Relaxed structures: YScIn2N4

In YScIn2N4, every Sc atom was replaced by Al or Ga. Each began in the structure of YScIn2N4, and the atoms and the lattice relaxed within its symmetry.

YScIn2N4 (P-42m), relaxed in r2SCAN (our DFT code):
{"group": "P-42m", "cell": {"a": 5.069, "c": 4.958}, "sites": [["In", "2f", 0, 0.5, 0.5], ["N", "4n", 0.261, 0.261, 0.7522], ["Sc", "1d", 0.5, 0.5, 0], ["Y", "1a", 0, 0, 0]]}

YScIn2N4 (P-42m), relaxed in PBEsol (our DFT code):
{"group": "P-42m", "cell": {"a": 5.048, "c": 4.928}, "sites": [["In", "2f", 0, 0.5, 0.5], ["N", "4n", 0.2609, 0.2609, 0.7532], ["Sc", "1d", 0.5, 0.5, 0], ["Y", "1a", 0, 0, 0]]}

YScIn2N4 (P-42m), relaxed in optB86b-vdW (VASP):
{"group": "P-42m", "cell": {"a": 5.083, "c": 4.953}, "sites": [["In", "2f", 0, 0.5, 0.5], ["N", "4n", 0.2608, 0.2608, 0.7541], ["Sc", "1d", 0.5, 0.5, 0], ["Y", "1a", 0, 0, 0]]}

YScIn2N4 (P-42m), relaxed in TM (VASP):
{"group": "P-42m", "cell": {"a": 5.077, "c": 4.949}, "sites": [["In", "2f", 0, 0.5, 0.5], ["N", "4n", 0.2605, 0.2605, 0.7529], ["Sc", "1d", 0.5, 0.5, 0], ["Y", "1a", 0, 0, 0]]}

YScIn2N4 (P-42m), relaxed in HSE06 (VASP):
{"group": "P-42m", "cell": {"a": 5.061, "c": 4.948}, "sites": [["In", "2f", 0, 0.5, 0.5], ["N", "4n", 0.2603, 0.2603, 0.7519], ["Sc", "1d", 0.5, 0.5, 0], ["Y", "1a", 0, 0, 0]]}

YAlIn2N4 (P-42m), relaxed in PBEsol (our DFT code):
{"group": "P-42m", "cell": {"a": 4.941, "c": 4.783}, "sites": [["Al", "1d", 0.5, 0.5, 0], ["In", "2f", 0, 0.5, 0.5], ["N", "4n", 0.2744, 0.2744, 0.7674], ["Y", "1a", 0, 0, 0]]}

YAlIn2N4 (P-42m), relaxed in optB86b-vdW (VASP):
{"group": "P-42m", "cell": {"a": 4.969, "c": 4.803}, "sites": [["Al", "1d", 0.5, 0.5, 0], ["In", "2f", 0, 0.5, 0.5], ["N", "4n", 0.2749, 0.2749, 0.769], ["Y", "1a", 0, 0, 0]]}

YAlIn2N4 (P-42m), relaxed in TM (VASP):
{"group": "P-42m", "cell": {"a": 4.961, "c": 4.775}, "sites": [["Al", "1d", 0.5, 0.5, 0], ["In", "2f", 0, 0.5, 0.5], ["N", "4n", 0.2758, 0.2758, 0.7694], ["Y", "1a", 0, 0, 0]]}

YAlIn2N4 (P-42m), relaxed in HSE06 (VASP):
{"group": "P-42m", "cell": {"a": 4.938, "c": 4.795}, "sites": [["Al", "1d", 0.5, 0.5, 0], ["In", "2f", 0, 0.5, 0.5], ["N", "4n", 0.2747, 0.2747, 0.767], ["Y", "1a", 0, 0, 0]]}

YIn2GaN4 (P-42m), relaxed in PBEsol (our DFT code):
{"group": "P-42m", "cell": {"a": 4.961, "c": 4.845}, "sites": [["Ga", "1d", 0.5, 0.5, 0], ["In", "2f", 0, 0.5, 0.5], ["N", "4n", 0.2697, 0.2697, 0.7618], ["Y", "1a", 0, 0, 0]]}

YIn2GaN4 (P-42m), relaxed in optB86b-vdW (VASP):
{"group": "P-42m", "cell": {"a": 4.991, "c": 4.875}, "sites": [["Ga", "1d", 0.5, 0.5, 0], ["In", "2f", 0, 0.5, 0.5], ["N", "4n", 0.2696, 0.2696, 0.7626], ["Y", "1a", 0, 0, 0]]}

YIn2GaN4 (P-42m), relaxed in TM (VASP):
{"group": "P-42m", "cell": {"a": 4.982, "c": 4.86}, "sites": [["Ga", "1d", 0.5, 0.5, 0], ["In", "2f", 0, 0.5, 0.5], ["N", "4n", 0.2702, 0.2702, 0.7624], ["Y", "1a", 0, 0, 0]]}

YIn2GaN4 (P-42m), relaxed in HSE06 (VASP):
{"group": "P-42m", "cell": {"a": 4.961, "c": 4.865}, "sites": [["Ga", "1d", 0.5, 0.5, 0], ["In", "2f", 0, 0.5, 0.5], ["N", "4n", 0.2696, 0.2696, 0.7609], ["Y", "1a", 0, 0, 0]]}

YIn2GaN4 (P-42m), held on the lattice of YScIn2N4, relaxed in r2SCAN (our DFT code):
{"group": "P-42m", "cell": {"a": 5.069, "c": 4.958}, "sites": [["Ga", "1d", 0.5, 0.5, 0], ["In", "2f", 0, 0.5, 0.5], ["N", "4n", 0.2695, 0.2695, 0.762], ["Y", "1a", 0, 0, 0]]}

YIn2GaN4 (P-42m), held on the lattice of YScIn2N4, relaxed in PBEsol (our DFT code):
{"group": "P-42m", "cell": {"a": 5.048, "c": 4.929}, "sites": [["Ga", "1d", 0.5, 0.5, 0], ["In", "2f", 0, 0.5, 0.5], ["N", "4n", 0.2689, 0.2689, 0.7623], ["Y", "1a", 0, 0, 0]]}

YIn2GaN4 (P-42m), held on the lattice of YScIn2N4, relaxed in optB86b-vdW (VASP):
{"group": "P-42m", "cell": {"a": 5.082, "c": 4.954}, "sites": [["Ga", "1d", 0.5, 0.5, 0], ["In", "2f", 0, 0.5, 0.5], ["N", "4n", 0.2686, 0.2686, 0.7632], ["Y", "1a", 0, 0, 0]]}

YIn2GaN4 (P-42m), held on the lattice of YScIn2N4, relaxed in TM (VASP):
{"group": "P-42m", "cell": {"a": 5.077, "c": 4.951}, "sites": [["Ga", "1d", 0.5, 0.5, 0], ["In", "2f", 0, 0.5, 0.5], ["N", "4n", 0.2693, 0.2693, 0.7628], ["Y", "1a", 0, 0, 0]]}

YIn2GaN4 (P-42m), held on the lattice of YScIn2N4, relaxed in HSE06 (VASP):
{"group": "P-42m", "cell": {"a": 5.061, "c": 4.948}, "sites": [["Ga", "1d", 0.5, 0.5, 0], ["In", "2f", 0, 0.5, 0.5], ["N", "4n", 0.2686, 0.2686, 0.7612], ["Y", "1a", 0, 0, 0]]}
